Relaxed structures from a DFT study of Ni on Li's site in LiNbO3 (R3c)

They can include metastable forms and reference structures, such as a clean host or a free molecule. Learned potentials proposed many of the starting structures, and made any amorphous part.

A periodic cell (Li15Nb16NiO48, charge -1), relaxed in HSE06:
80
Lattice="-5.1376 -8.8986 0 -10.2753 0 0 -5.1376 -2.9662 -9.2559" pbc="T T T"
Li -17.892 -7.36 -9.252
Li -15.474 -11.838 -9.246
Nb -18.148 -10.388 -8.611
Nb -12.851 -10.408 -8.501
Nb -10.279 -5.974 -8.547
Nb -15.392 -5.859 -8.529
O -14.529 -10.589 -7.666
O -17.393 -8.829 -7.658
O -14.417 -7.215 -7.664
O -11.923 -6.159 -7.668
O -6.758 -6.122 -7.674
O -9.683 -4.415 -7.674
O -11.897 -2.74 -7.686
O -12.221 -8.874 -7.642
O -9.291 -7.229 -7.607
O -14.74 -4.401 -7.596
O -6.768 -2.788 -7.551
O -9.337 -10.49 -7.449
Li -15.446 -8.899 -7.044
Li -12.82 -4.422 -6.956
Li -10.312 -8.858 -6.866
Li -7.741 -4.473 -6.928
Nb -7.677 -7.481 -6.267
Nb -10.309 -2.953 -6.263
Nb -12.859 -7.407 -6.23
Nb -5.141 -2.943 -6.209
O -13.849 -8.741 -5.365
O -16.33 -7.632 -5.352
O -8.308 -5.893 -5.364
O -11.315 -4.273 -5.382
O -8.691 -3.188 -5.356
O -16.067 -10.338 -5.338
O -10.925 -10.346 -5.287
O -8.705 -8.71 -5.309
O -11.219 -7.636 -5.341
O -13.481 -5.902 -5.34
O -6.136 -4.276 -5.322
O -13.797 -3.183 -5.285
Li -7.721 -1.503 -4.686
Li -15.4 -5.918 -4.623
Li -10.279 -5.924 -4.649
Li -2.575 -1.487 -4.63
Nb -15.412 -8.908 -3.936
Nb -10.253 -8.892 -3.891
Nb -7.707 -4.532 -3.95
Nb -12.828 -4.436 -3.908
O -14.728 -7.364 -3.096
O -11.811 -5.76 -3.064
O -7.067 -2.945 -3.052
O -9.268 -1.317 -3.056
O -11.899 -9.111 -3.033
O -6.764 -9.098 -3.031
O -9.628 -7.376 -3.011
O -6.678 -5.758 -3.024
O -9.331 -4.673 -3.046
O -4.18 -4.695 -3.022
O -12.199 -2.927 -3.014
O -4.123 -1.313 -3.015
Li -12.752 -7.423 -2.392
Li -7.706 -7.383 -2.301
Li -10.265 -2.993 -2.332
Li -5.102 -3.034 -2.337
Nb -7.645 -1.59 -1.684
Nb -5.032 -6.01 -1.581
Nb -10.289 -5.916 -1.565
Nb -2.558 -1.469 -1.571
O -13.394 -8.88 -0.767
O -8.376 -8.879 -0.685
Ni -15.146 -8.326 -0.651
O -11.274 -7.224 -0.725
O -6.327 -7.218 -0.749
O -8.678 -6.12 -0.67
O -13.618 -5.962 -0.721
O -5.72 -4.47 -0.665
O -10.893 -4.358 -0.731
O -8.699 -2.787 -0.726
O -3.541 -2.792 -0.697
O -6.058 -1.732 -0.743
O -11.187 -1.643 -0.715
Li -7.682 -4.489 -0.004

A periodic cell (Li15Nb16NiO48, charge -1, net moment 2 μB), relaxed in HSE06:
80
Lattice="-5.1376 -8.8986 0 -10.2753 0 0 -5.1376 -2.9662 -9.2559" pbc="T T T"
Ni -5.123 -2.976 -9.09
Nb -15.391 -6.027 -8.651
Nb -17.911 -10.42 -8.629
Nb -12.878 -10.337 -8.557
Nb -10.274 -5.918 -8.545
O -14.479 -10.585 -7.663
O -9.385 -10.597 -7.684
O -12.198 -8.863 -7.658
O -14.397 -7.262 -7.663
O -9.289 -7.236 -7.673
O -11.913 -6.151 -7.674
O -6.774 -6.152 -7.651
O -9.63 -4.411 -7.658
O -11.821 -2.824 -7.665
O -6.712 -2.801 -7.713
O -17.42 -8.896 -7.586
O -14.832 -4.379 -7.649
Li -10.245 -8.9 -6.962
Li -12.863 -4.461 -7.002
Li -7.678 -4.464 -6.966
Li -15.436 -8.905 -6.947
Nb -7.65 -7.402 -6.307
Nb -5.079 -2.965 -6.251
Nb -12.855 -7.403 -6.225
Nb -10.289 -2.975 -6.225
O -16.052 -10.348 -5.36
O -13.841 -8.731 -5.356
O -16.321 -7.637 -5.355
O -13.49 -5.88 -5.361
O -8.648 -3.168 -5.356
O -10.925 -10.335 -5.342
O -8.739 -8.635 -5.277
O -11.231 -7.612 -5.339
O -8.343 -5.871 -5.339
O -11.273 -4.292 -5.339
O -6.136 -4.215 -5.291
O -13.746 -3.157 -5.334
Li -7.7 -10.318 -4.664
Li -10.246 -5.955 -4.652
Li -15.41 -5.923 -4.664
Li -7.7 -1.5 -4.65
Nb -10.248 -8.94 -3.994
Nb -7.69 -4.513 -3.995
Nb -15.411 -8.884 -3.92
Nb -12.829 -4.432 -3.911
O -6.781 -9.113 -3.057
O -9.293 -1.309 -3.052
O -11.924 -9.115 -3.008
O -14.761 -7.375 -3.045
O -11.859 -5.763 -3.034
O -6.692 -5.783 -3.037
O -9.355 -4.674 -3.019
O -4.201 -4.661 -3.043
O -7.145 -2.951 -2.966
O -12.184 -2.94 -3.014
O -4.116 -1.337 -3.041
O -9.711 -7.408 -2.949
Li -7.717 -7.434 -2.36
Li -12.825 -7.423 -2.336
Li -10.228 -2.969 -2.335
Li -5.163 -2.977 -2.348
Nb -10.211 -5.932 -1.713
Nb -7.641 -1.491 -1.701
Nb -5.131 -5.919 -1.618
Nb -2.601 -1.467 -1.616
O -13.545 -8.855 -0.7
O -8.363 -8.852 -0.74
O -6.099 -7.293 -0.727
O -13.79 -6.126 -0.73
O -8.6 -6.149 -0.723
O -10.915 -4.378 -0.71
O -5.777 -4.413 -0.73
O -3.558 -2.797 -0.72
O -8.734 -2.725 -0.673
O -6.051 -1.699 -0.72
O -11.213 -1.615 -0.723
O -11.311 -7.164 -0.643
Li -10.283 -8.882 -0.031
Li -12.827 -4.458 -0.017
Li -7.698 -4.406 -0.041

A periodic cell (Li15Nb16NiO48, net moment 1 μB), relaxed in HSE06:
80
Lattice="-5.1376 -8.8986 0 -10.2753 0 0 -5.1376 -2.9662 -9.2559" pbc="T T T"
Ni -5.126 -2.972 -9.095
Nb -17.907 -10.393 -8.597
Nb -12.88 -10.338 -8.56
Nb -15.416 -6.021 -8.615
Nb -10.272 -5.924 -8.546
O -14.478 -10.588 -7.664
O -9.367 -10.602 -7.699
O -12.203 -8.863 -7.664
O -14.406 -7.251 -7.661
O -9.278 -7.235 -7.672
O -11.91 -6.154 -7.675
O -14.812 -4.385 -7.678
O -9.637 -4.408 -7.666
O -11.833 -2.811 -7.662
O -6.704 -2.798 -7.711
O -17.386 -8.883 -7.613
O -6.777 -6.146 -7.645
Li -10.253 -8.9 -6.976
Li -12.859 -4.461 -6.994
Li -7.695 -4.454 -6.976
Li -15.423 -8.902 -6.92
Nb -7.679 -7.397 -6.269
Nb -12.845 -7.406 -6.224
Nb -10.281 -2.976 -6.223
Nb -5.106 -2.97 -6.224
O -16.045 -10.347 -5.36
O -13.847 -8.724 -5.359
O -16.341 -7.634 -5.351
O -13.48 -5.883 -5.36
O -8.642 -3.175 -5.357
O -10.923 -10.35 -5.346
O -8.734 -8.671 -5.313
O -11.221 -7.62 -5.341
O -8.344 -5.881 -5.332
O -11.274 -4.288 -5.342
O -6.127 -4.255 -5.326
O -13.762 -3.158 -5.336
Li -12.854 -10.387 -4.652
Li -7.696 -10.335 -4.658
Li -15.4 -5.937 -4.652
Li -10.263 -5.944 -4.659
Nb -10.26 -8.92 -3.956
Nb -7.7 -4.486 -3.956
Nb -15.408 -8.89 -3.918
Nb -12.83 -4.437 -3.912
O -6.779 -9.114 -3.057
O -9.281 -1.311 -3.053
O -11.916 -9.109 -3.02
O -14.767 -7.373 -3.048
O -9.683 -7.406 -2.983
O -11.847 -5.757 -3.032
O -6.704 -5.771 -3.029
O -9.343 -4.66 -3.022
O -4.2 -4.665 -3.041
O -12.194 -2.933 -3.021
O -7.107 -2.936 -3.001
O -4.129 -1.324 -3.04
Li -7.711 -7.435 -2.363
Li -12.833 -7.414 -2.344
Li -10.246 -2.96 -2.345
Li -5.148 -2.974 -2.341
Nb -10.228 -5.921 -1.679
Nb -7.673 -1.498 -1.661
Nb -5.122 -5.923 -1.616
Nb -2.591 -1.467 -1.617
O -13.538 -8.872 -0.712
O -8.357 -8.851 -0.741
O -6.092 -7.293 -0.727
O -11.312 -7.192 -0.668
O -13.784 -6.132 -0.727
O -8.613 -6.148 -0.72
O -10.914 -4.381 -0.698
O -5.769 -4.415 -0.731
O -8.719 -2.755 -0.706
O -3.565 -2.788 -0.727
O -6.068 -1.694 -0.721
O -11.206 -1.619 -0.722
Li -10.281 -8.894 -0.032
Li -12.847 -4.446 -0.018
Li -7.686 -4.415 -0.034

A periodic cell (Li15Nb16NiO48, charge +1, net moment 2 μB), relaxed in DD-RSH-CAM:
80
Lattice="-5.1376 -8.8986 0 -10.2753 0 0 -5.1376 -2.9662 -9.2559" pbc="T T T"
Ni -5.137 -2.964 -9.132
Nb -17.927 -10.359 -8.557
Nb -12.883 -10.344 -8.557
Nb -15.418 -5.982 -8.557
Nb -10.272 -5.928 -8.543
O -14.462 -10.608 -7.659
O -9.338 -10.631 -7.716
O -17.362 -8.868 -7.654
O -12.233 -8.864 -7.668
O -14.411 -7.222 -7.655
O -9.259 -7.216 -7.667
O -11.895 -6.173 -7.67
O -6.757 -6.168 -7.673
O -14.808 -4.394 -7.714
O -9.668 -4.41 -7.666
O -11.833 -2.768 -7.668
O -6.676 -2.774 -7.713
Li -10.267 -8.896 -6.984
Li -12.837 -4.453 -6.982
Li -7.707 -4.448 -6.984
Li -15.41 -8.899 -6.912
Nb -12.834 -7.405 -6.219
Nb -7.717 -7.407 -6.219
Nb -10.274 -2.975 -6.219
Nb -5.137 -2.963 -6.189
O -16.019 -10.348 -5.358
O -13.855 -8.697 -5.358
O -8.726 -8.703 -5.355
O -16.369 -7.646 -5.35
O -13.451 -5.888 -5.354
O -10.9 -10.349 -5.346
O -11.222 -7.642 -5.336
O -8.321 -5.891 -5.344
O -11.287 -4.259 -5.344
O -6.137 -4.264 -5.345
O -13.791 -3.18 -5.339
O -8.653 -3.2 -5.346
Li -17.967 -10.358 -4.654
Li -12.863 -10.376 -4.653
Li -15.398 -5.949 -4.653
Li -10.273 -5.927 -4.661
Nb -15.41 -8.895 -3.919
Nb -10.28 -8.889 -3.91
Nb -7.703 -4.456 -3.91
Nb -12.833 -4.442 -3.911
O -6.762 -9.132 -3.053
O -11.894 -9.128 -3.028
O -14.797 -7.376 -3.049
O -9.664 -7.378 -3.023
O -11.831 -5.736 -3.024
O -6.703 -5.739 -3.023
O -9.328 -4.687 -3.028
O -4.185 -4.684 -3.037
O -12.226 -2.934 -3.024
O -7.095 -2.934 -3.032
O -9.264 -1.292 -3.049
O -4.13 -1.285 -3.033
Li -12.852 -7.413 -2.357
Li -7.697 -7.428 -2.359
Li -10.264 -2.958 -2.365
Li -5.134 -2.964 -2.337
Nb -10.275 -5.927 -1.621
Nb -5.115 -5.921 -1.616
Nb -7.711 -1.503 -1.616
Nb -2.586 -1.464 -1.617
O -13.518 -8.881 -0.726
O -8.325 -8.85 -0.737
O -6.099 -7.265 -0.726
O -11.291 -7.223 -0.726
O -13.782 -6.159 -0.728
O -8.652 -6.162 -0.717
O -10.886 -4.406 -0.725
O -5.739 -4.422 -0.726
O -8.722 -2.783 -0.736
O -3.578 -2.756 -0.727
O -6.102 -1.714 -0.719
O -11.212 -1.647 -0.719
Li -7.68 -4.432 -0.03
Li -2.588 -4.429 -0.026
Li -5.136 -0.021 -0.03

A periodic cell (Li15Nb16NiO48, net moment 1 μB), relaxed in DD-RSH-CAM:
80
Lattice="-5.1376 -8.8986 0 -10.2753 0 0 -5.1376 -2.9662 -9.2559" pbc="T T T"
Ni -5.126 -2.957 -9.125
Nb -17.862 -10.361 -8.577
Nb -12.888 -10.325 -8.554
Nb -15.453 -6.033 -8.594
Nb -10.269 -5.92 -8.536
O -14.47 -10.595 -7.657
O -9.345 -10.637 -7.723
O -12.229 -8.851 -7.661
O -9.266 -7.212 -7.663
O -11.894 -6.161 -7.664
O -14.829 -4.375 -7.714
O -9.658 -4.406 -7.658
O -6.693 -2.761 -7.724
O -17.373 -8.859 -7.616
O -14.399 -7.212 -7.648
O -6.782 -6.151 -7.626
O -11.824 -2.787 -7.636
Li -10.243 -8.92 -6.981
Li -12.869 -4.451 -6.991
Li -7.69 -4.435 -6.982
Li -15.409 -8.889 -6.903
Nb -12.838 -7.396 -6.218
Nb -7.699 -7.395 -6.225
Nb -10.277 -2.967 -6.216
Nb -5.101 -2.968 -6.236
O -10.881 -10.348 -5.373
O -13.856 -8.692 -5.354
O -8.732 -8.69 -5.352
O -6.135 -4.246 -5.361
O -8.64 -3.181 -5.363
O -16.017 -10.343 -5.348
O -16.363 -7.64 -5.337
O -11.225 -7.635 -5.336
O -13.451 -5.882 -5.349
O -8.32 -5.883 -5.335
O -11.273 -4.259 -5.33
O -13.773 -3.187 -5.341
Li -12.833 -10.366 -4.654
Li -7.694 -10.345 -4.652
Li -10.257 -5.929 -4.657
Li -15.398 -5.928 -4.648
Nb -15.401 -8.886 -3.909
Nb -10.266 -8.905 -3.933
Nb -12.825 -4.431 -3.908
Nb -7.688 -4.436 -3.937
O -9.312 -4.636 -3.068
O -11.897 -9.134 -3.042
O -6.76 -9.124 -3.05
O -14.79 -7.371 -3.038
O -9.656 -7.425 -3.023
O -11.82 -5.733 -3.031
O -6.696 -5.72 -3.036
O -4.179 -4.678 -3.035
O -12.216 -2.931 -3.017
O -7.084 -2.907 -3.03
O -9.268 -1.289 -3.042
O -4.113 -1.304 -3.047
Li -12.82 -7.419 -2.315
Li -7.681 -7.415 -2.344
Li -5.132 -2.96 -2.33
Li -10.259 -2.946 -2.337
Nb -10.215 -5.907 -1.693
Nb -5.114 -5.908 -1.605
Nb -7.693 -1.497 -1.621
Nb -2.594 -1.453 -1.61
O -13.515 -8.876 -0.729
O -8.342 -8.846 -0.738
O -6.107 -7.257 -0.736
O -11.366 -7.229 -0.666
O -8.618 -6.156 -0.717
O -13.803 -6.132 -0.708
O -5.748 -4.402 -0.724
O -10.916 -4.322 -0.652
O -8.71 -2.766 -0.727
O -3.575 -2.757 -0.719
O -6.087 -1.702 -0.713
O -11.219 -1.621 -0.721
Li -10.289 -8.884 -0.03
Li -7.681 -4.423 -0.015
Li -2.576 -4.426 -0.002

A periodic cell (Li15Nb16NiO48, charge -1), relaxed in DD-RSH-CAM:
80
Lattice="-5.1376 -8.8986 0 -10.2753 0 0 -5.1376 -2.9662 -9.2559" pbc="T T T"
Li -15.485 -11.834 -9.243
Nb -18.146 -10.358 -8.624
Nb -12.848 -10.402 -8.512
Nb -10.281 -5.98 -8.545
Nb -15.39 -5.861 -8.529
O -14.511 -10.602 -7.671
O -14.411 -7.195 -7.661
O -11.911 -6.173 -7.657
O -6.745 -6.13 -7.681
O -9.714 -4.414 -7.675
O -11.885 -2.699 -7.696
O -12.244 -8.876 -7.644
O -17.406 -8.822 -7.646
O -9.283 -7.203 -7.59
O -14.762 -4.406 -7.59
O -6.756 -2.764 -7.562
O -9.327 -10.51 -7.471
Li -15.445 -8.902 -7.048
Li -12.819 -4.406 -6.969
Li -10.31 -8.864 -6.872
Li -7.745 -4.464 -6.931
Nb -7.675 -7.476 -6.266
Nb -10.311 -2.951 -6.276
Nb -12.857 -7.407 -6.226
Nb -5.141 -2.941 -6.206
O -13.853 -8.72 -5.36
O -8.282 -5.893 -5.354
O -11.33 -4.251 -5.389
O -8.709 -3.202 -5.366
O -16.048 -10.342 -5.338
O -10.902 -10.345 -5.292
O -8.706 -8.689 -5.311
O -11.231 -7.652 -5.34
O -16.343 -7.64 -5.348
O -13.462 -5.912 -5.332
O -6.143 -4.248 -5.319
O -13.81 -3.197 -5.287
Li -10.28 -5.919 -4.653
Li -7.72 -1.507 -4.697
Li -5.121 -5.915 -4.606
Li -12.849 -1.491 -4.64
Nb -15.416 -8.913 -3.95
Nb -10.254 -8.892 -3.891
Nb -7.702 -4.533 -3.948
Nb -12.826 -4.439 -3.911
O -14.764 -7.389 -3.06
O -11.796 -5.741 -3.069
O -9.264 -1.29 -3.051
O -11.882 -9.124 -3.023
O -6.75 -9.118 -3.032
O -9.642 -7.383 -3.015
O -6.675 -5.726 -3.012
O -9.318 -4.687 -3.045
O -4.157 -4.723 -3.022
O -12.22 -2.934 -3.016
O -7.094 -2.935 -3.05
O -4.113 -1.293 -3.017
Li -12.746 -7.427 -2.401
Li -7.696 -7.382 -2.296
Li -5.1 -3.051 -2.339
Li -10.27 -2.989 -2.335
Nb -7.65 -1.59 -1.677
Nb -5.01 -6.013 -1.56
Nb -10.287 -5.915 -1.572
Nb -2.568 -1.466 -1.571
O -13.417 -8.902 -0.751
O -6.325 -7.249 -0.75
O -8.37 -8.89 -0.687
Ni -15.179 -8.391 -0.675
O -11.286 -7.211 -0.738
O -8.688 -6.139 -0.678
O -13.593 -5.926 -0.706
O -10.87 -4.366 -0.731
O -8.705 -2.775 -0.726
O -3.549 -2.774 -0.697
O -6.075 -1.753 -0.741
O -11.194 -1.645 -0.72
O -5.706 -4.479 -0.629
Li -7.681 -4.499 -0.001
Li -12.742 -4.379 -0.001

A periodic cell (Li15Nb16NiO48, charge -1, net moment 2 μB), relaxed in DD-RSH-CAM:
80
Lattice="-5.1376 -8.8986 0 -10.2753 0 0 -5.1376 -2.9662 -9.2559" pbc="T T T"
Li -17.955 -7.409 -9.252
Ni -5.134 -2.965 -9.112
Nb -17.889 -10.426 -8.622
Nb -12.902 -10.332 -8.553
Nb -15.385 -6.054 -8.645
Nb -10.283 -5.919 -8.543
O -14.488 -10.597 -7.66
O -9.376 -10.632 -7.686
O -12.231 -8.863 -7.659
O -9.298 -7.215 -7.674
O -11.912 -6.16 -7.667
O -14.853 -4.38 -7.671
O -9.661 -4.409 -7.656
O -6.725 -2.767 -7.727
O -17.404 -8.88 -7.642
O -14.402 -7.248 -7.628
O -6.786 -6.171 -7.645
O -11.837 -2.806 -7.621
Li -10.22 -8.957 -6.994
Li -12.895 -4.468 -7.011
Li -7.659 -4.479 -6.987
Li -15.444 -8.909 -6.892
Nb -7.668 -7.398 -6.284
Nb -12.846 -7.405 -6.219
Nb -10.281 -2.979 -6.213
Nb -5.087 -2.975 -6.24
O -10.891 -10.353 -5.379
O -8.732 -8.689 -5.377
O -11.226 -7.618 -5.351
O -8.319 -5.9 -5.364
O -6.15 -4.246 -5.362
O -8.646 -3.174 -5.366
O -16.025 -10.352 -5.346
O -13.851 -8.708 -5.345
O -16.353 -7.663 -5.348
O -13.458 -5.889 -5.346
O -11.267 -4.274 -5.316
O -13.77 -3.197 -5.326
Li -12.801 -10.379 -4.661
Li -10.212 -5.94 -4.683
Li -7.693 -10.336 -4.641
Li -15.407 -5.929 -4.631
Nb -10.246 -8.899 -3.966
Nb -15.403 -8.892 -3.907
Nb -7.68 -4.455 -3.949
Nb -12.824 -4.444 -3.899
O -11.884 -9.106 -3.093
O -6.764 -9.127 -3.052
O -9.328 -4.646 -3.088
O -4.114 -1.309 -3.056
O -14.789 -7.377 -3.034
O -9.631 -7.414 -3.043
O -11.844 -5.754 -3.019
O -6.688 -5.754 -3.048
O -4.187 -4.681 -3.037
O -7.076 -2.973 -3.027
O -12.217 -2.94 -3.017
O -9.275 -1.294 -3.04
Li -7.686 -7.424 -2.352
Li -12.823 -7.455 -2.303
Li -10.23 -2.969 -2.304
Li -5.136 -2.97 -2.327
Nb -10.218 -5.92 -1.699
Nb -7.642 -1.47 -1.676
Nb -5.125 -5.911 -1.605
Nb -2.605 -1.461 -1.608
O -13.559 -8.801 -0.668
O -8.36 -8.847 -0.74
O -11.358 -7.252 -0.668
O -6.12 -7.26 -0.734
O -8.626 -6.151 -0.718
O -13.824 -6.102 -0.704
O -5.774 -4.407 -0.731
O -10.952 -4.346 -0.666
O -3.583 -2.768 -0.727
O -6.065 -1.699 -0.706
O -11.25 -1.605 -0.716
O -8.792 -2.757 -0.65
Li -10.284 -8.9 -0.021
Li -7.693 -4.386 -0.026

A periodic cell (Li15Nb16NiO48, net moment 3 μB), relaxed in DD-RSH-CAM:
80
Lattice="-5.1376 -8.8986 0 -10.2753 0 0 -5.1376 -2.9662 -9.2559" pbc="T T T"
Ni -5.131 -2.966 -9.128
Nb -17.865 -10.362 -8.583
Nb -12.898 -10.335 -8.557
Nb -15.459 -6.039 -8.59
Nb -10.27 -5.929 -8.54
O -14.48 -10.603 -7.661
O -9.352 -10.647 -7.726
O -12.234 -8.86 -7.664
O -9.275 -7.22 -7.664
O -11.899 -6.167 -7.669
O -14.83 -4.384 -7.718
O -9.663 -4.413 -7.662
O -6.702 -2.769 -7.73
O -17.374 -8.863 -7.625
O -14.404 -7.222 -7.647
O -6.785 -6.157 -7.636
O -11.834 -2.793 -7.636
Li -10.239 -8.944 -6.998
Li -12.882 -4.465 -7.003
Li -7.686 -4.442 -6.979
Li -15.414 -8.901 -6.883
Nb -12.838 -7.405 -6.219
Nb -7.707 -7.403 -6.224
Nb -10.281 -2.977 -6.217
Nb -5.102 -2.971 -6.243
O -10.881 -10.354 -5.38
O -16.024 -10.349 -5.352
O -13.86 -8.7 -5.355
O -8.731 -8.699 -5.354
O -13.454 -5.889 -5.352
O -6.143 -4.247 -5.369
O -8.646 -3.183 -5.364
O -16.367 -7.648 -5.341
O -11.228 -7.635 -5.336
O -8.325 -5.89 -5.341
O -11.271 -4.269 -5.327
O -13.777 -3.2 -5.343
Li -10.255 -5.938 -4.676
Li -17.968 -10.356 -4.641
Li -12.83 -10.38 -4.65
Li -15.4 -5.928 -4.639
Nb -15.407 -8.896 -3.909
Nb -10.274 -8.913 -3.933
Nb -12.827 -4.441 -3.907
Nb -7.686 -4.439 -3.94
O -6.767 -9.128 -3.054
O -9.312 -4.645 -3.068
O -11.903 -9.14 -3.05
O -14.795 -7.379 -3.039
O -9.656 -7.429 -3.029
O -11.83 -5.742 -3.028
O -6.695 -5.726 -3.038
O -4.184 -4.686 -3.038
O -12.222 -2.937 -3.024
O -7.086 -2.914 -3.035
O -9.278 -1.297 -3.041
O -4.12 -1.311 -3.048
Li -12.822 -7.437 -2.322
Li -7.681 -7.423 -2.34
Li -10.263 -2.955 -2.322
Li -5.139 -2.973 -2.332
Nb -10.218 -5.913 -1.695
Nb -5.117 -5.915 -1.609
Nb -7.701 -1.505 -1.62
Nb -2.598 -1.462 -1.614
O -13.521 -8.88 -0.736
O -8.349 -8.855 -0.74
O -6.114 -7.264 -0.742
O -11.368 -7.24 -0.668
O -8.626 -6.166 -0.718
O -13.812 -6.135 -0.708
O -5.755 -4.408 -0.731
O -10.915 -4.327 -0.663
O -8.708 -2.775 -0.732
O -3.579 -2.763 -0.724
O -6.092 -1.704 -0.714
O -11.223 -1.624 -0.728
Li -10.288 -8.898 -0.023
Li -12.842 -4.438 -0.017
Li -7.679 -4.423 -0.013

A periodic cell (Li15Nb16NiO48, charge +2, net moment 3 μB), relaxed in DD-RSH-CAM:
80
Lattice="-5.1376 -8.8986 0 -10.2753 0 0 -5.1376 -2.9662 -9.2559" pbc="T T T"
Ni -5.143 -2.97 -9.128
Nb -17.899 -10.36 -8.569
Nb -12.893 -10.315 -8.567
Nb -15.43 -6.003 -8.56
Nb -10.272 -5.93 -8.532
O -9.374 -10.668 -7.772
O -14.813 -4.355 -7.765
O -6.627 -2.785 -7.771
O -12.23 -8.86 -7.665
O -9.258 -7.216 -7.662
O -11.898 -6.18 -7.668
O -6.762 -6.173 -7.677
O -9.672 -4.408 -7.662
O -11.826 -2.77 -7.672
O -14.437 -10.618 -7.648
O -17.387 -8.885 -7.641
O -14.414 -7.2 -7.64
Li -10.269 -8.898 -7.003
Li -12.839 -4.453 -7.006
Li -7.708 -4.451 -7.009
Li -15.41 -8.898 -6.88
Nb -12.832 -7.396 -6.203
Nb -7.724 -7.41 -6.207
Nb -10.266 -2.979 -6.209
Nb -5.136 -2.962 -6.175
O -16.013 -10.345 -5.365
O -13.856 -8.692 -5.361
O -16.372 -7.652 -5.354
O -10.902 -10.348 -5.347
O -8.736 -8.707 -5.349
O -11.224 -7.639 -5.314
O -13.448 -5.878 -5.347
O -8.321 -5.893 -5.33
O -11.287 -4.256 -5.33
O -6.136 -4.266 -5.345
O -13.786 -3.174 -5.336
O -8.646 -3.208 -5.34
Li -12.877 -10.376 -4.667
Li -17.958 -10.342 -4.673
Li -15.393 -5.958 -4.659
Li -10.274 -5.923 -4.676
Nb -15.408 -8.896 -3.921
Nb -10.295 -8.88 -3.904
Nb -7.699 -4.469 -3.909
Nb -12.821 -4.427 -3.903
O -6.765 -9.134 -3.058
O -14.794 -7.371 -3.054
O -9.262 -1.297 -3.056
O -11.899 -9.124 -3.008
O -9.671 -7.377 -3.009
O -11.821 -5.728 -3.015
O -6.7 -5.745 -3.009
O -9.322 -4.702 -3.017
O -4.177 -4.69 -3.022
O -12.213 -2.933 -3.001
O -7.107 -2.935 -3.019
O -4.126 -1.275 -3.018
Li -12.856 -7.397 -2.403
Li -7.691 -7.434 -2.389
Li -10.246 -2.959 -2.397
Li -5.139 -2.972 -2.331
Nb -10.278 -5.923 -1.633
Nb -5.089 -5.915 -1.623
Nb -7.718 -1.529 -1.623
Nb -2.62 -1.444 -1.626
O -13.628 -8.915 -0.684
O -8.335 -8.84 -0.74
O -6.027 -7.34 -0.695
O -11.308 -7.231 -0.732
O -13.77 -6.16 -0.735
O -8.639 -6.169 -0.72
O -10.887 -4.389 -0.728
O -5.731 -4.434 -0.721
O -8.734 -2.797 -0.748
O -3.567 -2.745 -0.716
O -6.122 -1.714 -0.708
O -11.19 -1.537 -0.679
Li -7.667 -4.416 -0.033
Li -2.603 -4.425 -0.023
Li -5.133 -0.037 -0.021

A periodic cell (Li15Nb16NiO48, charge +3), relaxed in HSE06:
80
Lattice="-5.1376 -8.8986 0 -10.2753 0 0 -5.1376 -2.9662 -9.2559" pbc="T T T"
Ni -5.135 -2.965 -8.967
Nb -17.845 -10.384 -8.626
Nb -12.896 -10.263 -8.624
Nb -15.478 -6.031 -8.612
Nb -10.273 -5.93 -8.536
O -9.428 -10.705 -7.807
O -14.814 -4.28 -7.812
O -6.57 -2.829 -7.814
O -14.401 -10.627 -7.654
O -12.221 -8.843 -7.675
O -9.267 -7.234 -7.663
O -11.911 -6.158 -7.671
O -6.785 -6.167 -7.68
O -9.648 -4.406 -7.668
O -11.816 -2.791 -7.676
O -17.407 -8.909 -7.647
O -14.427 -7.169 -7.648
Li -7.723 -4.471 -7.002
Li -12.789 -4.437 -6.991
Li -15.412 -8.905 -6.851
Li -10.322 -8.837 -6.935
Nb -12.839 -7.378 -6.205
Nb -7.744 -7.427 -6.201
Nb -10.247 -2.988 -6.201
Nb -5.138 -2.963 -6.132
O -16.017 -10.346 -5.373
O -13.859 -8.695 -5.37
O -8.749 -8.74 -5.351
O -16.369 -7.652 -5.366
O -10.948 -10.348 -5.339
O -11.211 -7.636 -5.334
O -13.467 -5.855 -5.349
O -8.337 -5.897 -5.323
O -11.273 -4.277 -5.329
O -6.112 -4.306 -5.329
O -8.61 -3.209 -5.347
O -13.762 -3.139 -5.331
Li -12.9 -10.366 -4.654
Li -17.946 -10.329 -4.655
Li -10.273 -5.93 -4.744
Li -15.378 -5.984 -4.641
Nb -15.412 -8.897 -3.925
Nb -10.309 -8.898 -3.896
Nb -7.683 -4.479 -3.902
Nb -12.823 -4.409 -3.9
O -6.785 -9.124 -3.072
O -14.781 -7.364 -3.064
O -9.266 -1.312 -3.063
O -11.931 -9.096 -3
O -9.661 -7.374 -3.008
O -6.711 -5.779 -2.99
O -11.824 -5.743 -3.009
O -9.333 -4.691 -3.008
O -4.178 -4.681 -3.011
O -12.183 -2.921 -2.992
O -7.093 -2.936 -3.009
O -4.141 -1.292 -3.007
Li -7.713 -7.452 -2.457
Li -12.875 -7.397 -2.45
Li -10.243 -2.921 -2.407
Li -5.132 -2.97 -2.295
Nb -10.275 -5.915 -1.694
Nb -5.075 -5.931 -1.617
Nb -7.736 -1.533 -1.622
Nb -2.598 -1.429 -1.619
O -8.347 -8.824 -0.757
O -8.739 -2.817 -0.76
O -11.29 -7.262 -0.738
O -13.746 -6.153 -0.747
O -8.615 -6.147 -0.733
O -10.92 -4.382 -0.734
O -5.741 -4.449 -0.72
O -3.554 -2.748 -0.719
O -6.125 -1.701 -0.71
O -13.708 -8.917 -0.64
O -5.966 -7.42 -0.64
O -11.144 -1.463 -0.641
Li -7.663 -4.377 -0.02
Li -2.645 -4.44 -0.002
Li -5.092 -0.06 -0.004
